Relaxed structures: ZrNb3N4

In ZrNb3N4, one N atom in 16 (next to 6 Nb) was replaced by B, F or P. All runs used one cell of 32 atoms, in which the atoms and the lattice relaxed.

ZrNb3N4 (P-6m2), relaxed in r2SCAN+SOC:
{"group": "P-6m2", "cell": {"a": 3.013, "c": 11.15}, "sites": [["N", "2i", "2/3", "1/3", 0.1312], ["N", "2i", "2/3", "1/3", 0.3759], ["Nb", "1d", "1/3", "2/3", 0.5], ["Nb", "2g", 0, 0, 0.2505], ["Zr", "1c", "1/3", "2/3", 0]]}

ZrNb3N4 (P-6m2), relaxed in HSE06:
{"group": "P-6m2", "cell": {"a": 2.995, "c": 11.068}, "sites": [["N", "2h", "1/3", "2/3", 0.1313], ["N", "2h", "1/3", "2/3", 0.3758], ["Nb", "1f", "2/3", "1/3", 0.5], ["Nb", "2g", 0, 0, 0.2504], ["Zr", "1e", "2/3", "1/3", 0]]}

B substituting for N (next to 6 Nb) in ZrNb3N4 (P-6m2), 1 in 16, relaxed in r2SCAN:
{"group": "P3m1", "cell": {"a": 6.073, "c": 11.074}, "sites": [["B", "1a", 0, 0, 0.6249], ["N", "1a", 0, 0, 0.1306], ["N", "1a", 0, 0, 0.374], ["N", "1a", 0, 0, 0.8711], ["N", "3d", 0.0034, 0.5017, 0.3741], ["N", "3d", 0.5, 0, 0.6243], ["N", "3d", 0.5, 0, 0.1308], ["N", "3d", 0.5021, 0.0042, 0.8704], ["Nb", "1b", "1/3", "2/3", 0.4996], ["Nb", "1c", "2/3", "1/3", 0.2512], ["Nb", "1c", "2/3", "1/3", 0.7508], ["Nb", "3d", 0.1667, 0.3334, 0.2503], ["Nb", "3d", 0.1676, 0.3352, 0.7489], ["Nb", "3d", 0.3348, 0.1674, 0.5017], ["Zr", "1b", "1/3", "2/3", 0.998], ["Zr", "3d", 0.3328, 0.1664, 0.9993]]}

B substituting for N (next to 6 Nb) in ZrNb3N4 (P-6m2), 1 in 16, relaxed in PBEsol:
{"group": "P3m1", "cell": {"a": 6.039, "c": 10.963}, "sites": [["B", "1a", 0, 0, 0.6247], ["N", "1a", 0, 0, 0.1309], ["N", "1a", 0, 0, 0.3745], ["N", "1a", 0, 0, 0.8705], ["N", "3d", 0, 0.5, 0.624], ["N", "3d", 0.0033, 0.5017, 0.3744], ["N", "3d", 0.5, 0.0001, 0.1312], ["N", "3d", 0.502, 0.004, 0.8702], ["Nb", "1b", "1/3", "2/3", 0.4998], ["Nb", "1c", "2/3", "1/3", 0.2513], ["Nb", "1c", "2/3", "1/3", 0.7502], ["Nb", "3d", 0.1667, 0.3334, 0.2505], ["Nb", "3d", 0.168, 0.3361, 0.7492], ["Nb", "3d", 0.3357, 0.1678, 0.5011], ["Zr", "1b", "1/3", "2/3", 0.9984], ["Zr", "3d", 0.3329, 0.1665, 0.9994]]}

B substituting for N (next to 6 Nb) in ZrNb3N4 (P-6m2), 1 in 16, relaxed in r2SCAN+SOC:
{"group": "P3m1", "cell": {"a": 6.073, "c": 11.076}, "sites": [["B", "1a", 0, 0, 0.6248], ["N", "1a", 0, 0, 0.1306], ["N", "1a", 0, 0, 0.374], ["N", "1a", 0, 0, 0.8711], ["N", "3d", 0.0034, 0.5017, 0.3742], ["N", "3d", 0.5, 0, 0.6243], ["N", "3d", 0.5, 0, 0.1308], ["N", "3d", 0.5021, 0.0041, 0.8704], ["Nb", "1b", "1/3", "2/3", 0.4996], ["Nb", "1c", "2/3", "1/3", 0.2512], ["Nb", "1c", "2/3", "1/3", 0.7508], ["Nb", "3d", 0.1667, 0.3335, 0.2503], ["Nb", "3d", 0.1676, 0.3352, 0.7489], ["Nb", "3d", 0.3348, 0.1674, 0.5017], ["Zr", "1b", "1/3", "2/3", 0.998], ["Zr", "3d", 0.3328, 0.1664, 0.9993]]}

B substituting for N (next to 6 Nb) in ZrNb3N4 (P-6m2), 1 in 16, relaxed in HSE06:
{"group": "P3m1", "cell": {"a": 6.04, "c": 10.987}, "sites": [["B", "1a", 0, 0, 0.6252], ["N", "1a", 0, 0, 0.1303], ["N", "1a", 0, 0, 0.3739], ["N", "1a", 0, 0, 0.8712], ["N", "3d", 0, 0.5, 0.1306], ["N", "3d", 0.0034, 0.5017, 0.3739], ["N", "3d", 0.5, 0, 0.6246], ["N", "3d", 0.5021, 0.0042, 0.8705], ["Nb", "1b", "1/3", "2/3", 0.4995], ["Nb", "1c", "2/3", "1/3", 0.2511], ["Nb", "1c", "2/3", "1/3", 0.751], ["Nb", "3d", 0.1667, 0.3334, 0.2501], ["Nb", "3d", 0.1678, 0.3356, 0.7493], ["Nb", "3d", 0.335, 0.1675, 0.5017], ["Zr", "1b", "1/3", "2/3", 0.9978], ["Zr", "3d", 0.3329, 0.1664, 0.9993]]}

F substituting for N (next to 6 Nb) in ZrNb3N4 (P-6m2), 1 in 16, relaxed in r2SCAN:
{"group": "P3m1", "cell": {"a": 6.046, "c": 11.231}, "sites": [["F", "1a", 0, 0, 0.6232], ["N", "1a", 0, 0, 0.132], ["N", "1a", 0, 0, 0.377], ["N", "1a", 0, 0, 0.8656], ["N", "3d", 0.0022, 0.5011, 0.3735], ["N", "3d", 0.5001, 0.0001, 0.1314], ["N", "3d", 0.5002, 0.0004, 0.6241], ["N", "3d", 0.5006, 0.0012, 0.8713], ["Nb", "1b", "1/3", "2/3", 0.5008], ["Nb", "1c", "2/3", "1/3", 0.2491], ["Nb", "1c", "2/3", "1/3", 0.7478], ["Nb", "3d", 0.1667, 0.3333, 0.2497], ["Nb", "3d", 0.1736, 0.3473, 0.7557], ["Nb", "3d", 0.3479, 0.174, 0.4942], ["Zr", "1b", "1/3", "2/3", 0.0022], ["Zr", "3d", 0.3328, 0.1664, 0.0008]]}

F substituting for N (next to 6 Nb) in ZrNb3N4 (P-6m2), 1 in 16, relaxed in PBEsol:
{"group": "P3m1", "cell": {"a": 6.024, "c": 11.08}, "sites": [["F", "1a", 0, 0, 0.6228], ["N", "1a", 0, 0, 0.132], ["N", "1a", 0, 0, 0.3774], ["N", "1a", 0, 0, 0.8654], ["N", "3d", 0.003, 0.5015, 0.3733], ["N", "3d", 0.5001, 0.0003, 0.1312], ["N", "3d", 0.5002, 0.0004, 0.6241], ["N", "3d", 0.5011, 0.0022, 0.8718], ["Nb", "1b", "1/3", "2/3", 0.501], ["Nb", "1c", "2/3", "1/3", 0.249], ["Nb", "1c", "2/3", "1/3", 0.7478], ["Nb", "3d", 0.1667, 0.3333, 0.2499], ["Nb", "3d", 0.1738, 0.3476, 0.7558], ["Nb", "3d", 0.3483, 0.1741, 0.4942], ["Zr", "1b", "1/3", "2/3", 0.0021], ["Zr", "3d", 0.3323, 0.1661, 0.0006]]}

F substituting for N (next to 6 Nb) in ZrNb3N4 (P-6m2), 1 in 16, relaxed in r2SCAN+SOC:
{"group": "P3m1", "cell": {"a": 6.046, "c": 11.231}, "sites": [["F", "1a", 0, 0, 0.6232], ["N", "1a", 0, 0, 0.132], ["N", "1a", 0, 0, 0.377], ["N", "1a", 0, 0, 0.8656], ["N", "3d", 0.0022, 0.5011, 0.3735], ["N", "3d", 0.5001, 0.0001, 0.1314], ["N", "3d", 0.5002, 0.0004, 0.6241], ["N", "3d", 0.5006, 0.0013, 0.8713], ["Nb", "1b", "1/3", "2/3", 0.5008], ["Nb", "1c", "2/3", "1/3", 0.2491], ["Nb", "1c", "2/3", "1/3", 0.7478], ["Nb", "3d", 0.1666, 0.3333, 0.2497], ["Nb", "3d", 0.1736, 0.3472, 0.7557], ["Nb", "3d", 0.3479, 0.1739, 0.4942], ["Zr", "1b", "1/3", "2/3", 0.0022], ["Zr", "3d", 0.3327, 0.1663, 0.0008]]}

F substituting for N (next to 6 Nb) in ZrNb3N4 (P-6m2), 1 in 16, relaxed in HSE06:
{"group": "P3m1", "cell": {"a": 6.01, "c": 11.153}, "sites": [["F", "1a", 0, 0, 0.6232], ["N", "1a", 0, 0, 0.132], ["N", "1a", 0, 0, 0.3768], ["N", "1a", 0, 0, 0.8656], ["N", "3d", 0.0001, 0.5, 0.1314], ["N", "3d", 0.0021, 0.5011, 0.3736], ["N", "3d", 0.5002, 0.0005, 0.6241], ["N", "3d", 0.5003, 0.0006, 0.8712], ["Nb", "1b", "1/3", "2/3", 0.5006], ["Nb", "1c", "2/3", "1/3", 0.2494], ["Nb", "1c", "2/3", "1/3", 0.7477], ["Nb", "3d", 0.1668, 0.3335, 0.2497], ["Nb", "3d", 0.1737, 0.3474, 0.7557], ["Nb", "3d", 0.3478, 0.1739, 0.4942], ["Zr", "1b", "1/3", "2/3", 0.0022], ["Zr", "3d", 0.3336, 0.1668, 0.0009]]}

P substituting for N (next to 6 Nb) in ZrNb3N4 (P-6m2), 1 in 16, relaxed in r2SCAN:
{"group": "P3m1", "cell": {"a": 6.098, "c": 11.238}, "sites": [["N", "1a", 0, 0, 0.1306], ["N", "1a", 0, 0, 0.3695], ["N", "1a", 0, 0, 0.8752], ["N", "3d", 0.0049, 0.5025, 0.3723], ["N", "3d", 0.5002, 0.0003, 0.6242], ["N", "3d", 0.5002, 0.0004, 0.1309], ["N", "3d", 0.5025, 0.0051, 0.8727], ["Nb", "1b", "1/3", "2/3", 0.5001], ["Nb", "1c", "2/3", "1/3", 0.2486], ["Nb", "1c", "2/3", "1/3", 0.7498], ["Nb", "3d", 0.1664, 0.3328, 0.2487], ["Nb", "3d", 0.1734, 0.3467, 0.7568], ["Nb", "3d", 0.3475, 0.1738, 0.4931], ["P", "1a", 0, 0, 0.6239], ["Zr", "1b", "1/3", "2/3", 0.0019], ["Zr", "3d", 0.3324, 0.1662, 0.0014]]}

P substituting for N (next to 6 Nb) in ZrNb3N4 (P-6m2), 1 in 16, relaxed in PBEsol:
{"group": "P3m1", "cell": {"a": 6.067, "c": 11.111}, "sites": [["N", "1a", 0, 0, 0.1308], ["N", "1a", 0, 0, 0.3703], ["N", "1a", 0, 0, 0.8744], ["N", "3d", 0.006, 0.503, 0.3724], ["N", "3d", 0.5002, 0.0004, 0.6239], ["N", "3d", 0.5002, 0.0004, 0.1311], ["N", "3d", 0.5028, 0.0056, 0.8726], ["Nb", "1b", "1/3", "2/3", 0.5004], ["Nb", "1c", "2/3", "1/3", 0.249], ["Nb", "1c", "2/3", "1/3", 0.7494], ["Nb", "3d", 0.1664, 0.3329, 0.2489], ["Nb", "3d", 0.1735, 0.3471, 0.757], ["Nb", "3d", 0.3481, 0.174, 0.4927], ["P", "1a", 0, 0, 0.6236], ["Zr", "1b", "1/3", "2/3", 0.002], ["Zr", "3d", 0.3325, 0.1663, 0.0015]]}

P substituting for N (next to 6 Nb) in ZrNb3N4 (P-6m2), 1 in 16, relaxed in r2SCAN+SOC:
{"group": "P3m1", "cell": {"a": 6.098, "c": 11.239}, "sites": [["N", "1a", 0, 0, 0.1306], ["N", "1a", 0, 0, 0.3695], ["N", "1a", 0, 0, 0.8752], ["N", "3d", 0.0049, 0.5025, 0.3723], ["N", "3d", 0.5002, 0.0003, 0.6242], ["N", "3d", 0.5002, 0.0004, 0.1309], ["N", "3d", 0.5025, 0.0051, 0.8727], ["Nb", "1b", "1/3", "2/3", 0.5001], ["Nb", "1c", "2/3", "1/3", 0.2486], ["Nb", "1c", "2/3", "1/3", 0.7498], ["Nb", "3d", 0.1664, 0.3328, 0.2487], ["Nb", "3d", 0.1734, 0.3467, 0.7569], ["Nb", "3d", 0.3475, 0.1738, 0.4931], ["P", "1a", 0, 0, 0.6239], ["Zr", "1b", "1/3", "2/3", 0.002], ["Zr", "3d", 0.3324, 0.1662, 0.0014]]}

P substituting for N (next to 6 Nb) in ZrNb3N4 (P-6m2), 1 in 16, relaxed in HSE06:
{"group": "P3m1", "cell": {"a": 6.062, "c": 11.155}, "sites": [["N", "1a", 0, 0, 0.1305], ["N", "1a", 0, 0, 0.3695], ["N", "1a", 0, 0, 0.8752], ["N", "3d", 0.0049, 0.5025, 0.3721], ["N", "3d", 0.5001, 0.0003, 0.6244], ["N", "3d", 0.5002, 0.0004, 0.1308], ["N", "3d", 0.5025, 0.0051, 0.8728], ["Nb", "1b", "1/3", "2/3", 0.5001], ["Nb", "1c", "2/3", "1/3", 0.2485], ["Nb", "1c", "2/3", "1/3", 0.75], ["Nb", "3d", 0.1664, 0.3329, 0.2486], ["Nb", "3d", 0.1733, 0.3467, 0.757], ["Nb", "3d", 0.3475, 0.1738, 0.493], ["P", "1a", 0, 0, 0.6239], ["Zr", "1b", "1/3", "2/3", 0.0019], ["Zr", "3d", 0.3324, 0.1662, 0.0015]]}
